Computed properties of Al6P2As3Sb (Pmm2)

Al6P2As3Sb was derived from In6P2As3Sb (Pmm2; itself made from In2PAs by substitution) by replacing In by Al.

How was it computed?
Structure relaxed by r2SCAN in our DFT code. Also run on that structure: the hybrid HSE06 (our DFT code).

Computing times, on virtual CPUs of a shared AMD EPYC server
Method | k-points | One run
r2SCAN (our DFT code) | 6×2×4 | 58 s on 1 CPU
r2SCAN+rVV10 (our DFT code) | 6×2×4 | 35 s on 1 CPU
mTASK (VASP) | 6×2×4 | not given
HSE06 (our DFT code) | 4×1×3 | 46 s on 1 CPU
HISS (our DFT code) | 4×1×3 | 56 s on 1 CPU
One run is the wall time to compute the 12-atom cell from scratch, at fixed geometry with those k-points, plus any analysis of its bands, orbitals and charges, which differs between methods.

Spin-orbit coupling is left out of the properties listed below, though the crystal holds Sb. The formation energy's elemental references include orthorhombic P. For the thermal conductivity, force constants were fitted to randomly displaced supercells, with k-meshes of their own, for the phonons' Boltzmann equation with three-phonon, four-phonon and isotope scattering. The crystal is perfect, ordered and at its 0 K volume, and conduction and scattering by electrons are left out. With r2SCAN or PBEsol, half of about 90 measured crystals came within a fifth and nine in ten within a factor of 2, not counting the softest and most anharmonic, for which no value is given. A random alloy can conduct several times less than an ordered one, and tens of times less if its masses differ widely. A learned potential lacks long-range dipole forces, and is typically 10 to 25% from DFT.

Where are the atoms?
data_Al6P2As3Sb
_symmetry_space_group_name_H-M 'Pmm2'
_symmetry_Int_Tables_number 25
_cell_length_a 4.025
_cell_length_b 12.104
_cell_length_c 5.674
_cell_angle_alpha 90
_cell_angle_beta 90
_cell_angle_gamma 90
loop_
_atom_site_label
_atom_site_fract_x
_atom_site_fract_y
_atom_site_fract_z
P1 0 0.1591 0.4999
As1 0.5 0 0.9976
As2 0.5 0.3231 0.0005
Al1 0.5 0.1625 0.7346
Al2 0 0 0.2514
Al3 0 0.3158 0.2482
Al4 0.5 0.5 0.7864
Sb1 0 0.5 0.4982

What is known of its stability?
At 0 K, r2SCAN finds no imaginary vibration at the zone centre.

What does the calculation predict?
Property | Method and value
Band gap (eV) | r2SCAN gives 0.97, HSE06 gives 1.28
Formation energy (eV/atom) | r2SCAN gives −0.584
Volume per atom (Å³) | r2SCAN gives 23.03
Mean lattice thermal conductivity at 300 K (W/(m K)) | r2SCAN gives 33.6

In r2SCAN the gap is direct; the valence edge is mainly Sb p and As p. The machine-learned potential PET-OMAD-S+D3(BJ) disagrees on the formation energy, giving −0.339 eV/atom. PBEsol in our DFT code disagrees on the band gap, giving 0.56 eV.